Relaxed structures: PbRu2SnO6

In PbRu2SnO6, every Ru atom was replaced by Al, Sc or Fe. Each began in the structure of PbRu2SnO6, and the atoms and the lattice relaxed within its symmetry.

PbSc2SnO6 (P4/mmm), unstable to distortion according to a learned potential, relaxed in PBE:
{"group": "P4/mmm", "cell": {"a": 4.088, "c": 8.181}, "sites": [["O", "1c", 0.5, 0.5, 0], ["O", "1d", 0.5, 0.5, 0.5], ["O", "4i", 0, 0.5, 0.2173], ["Pb", "1b", 0, 0, 0.5], ["Sc", "2h", 0.5, 0.5, 0.2458], ["Sn", "1a", 0, 0, 0]]}

PbAl2SnO6 (P4/mmm), held on the lattice of PbRu2SnO6, relaxed in PBE:
{"group": "P4/mmm", "cell": {"a": 3.982, "c": 7.91}, "sites": [["Al", "2h", 0.5, 0.5, 0.2368], ["O", "1c", 0.5, 0.5, 0], ["O", "1d", 0.5, 0.5, 0.5], ["O", "4i", 0, 0.5, 0.2212], ["Pb", "1b", 0, 0, 0.5], ["Sn", "1a", 0, 0, 0]]}
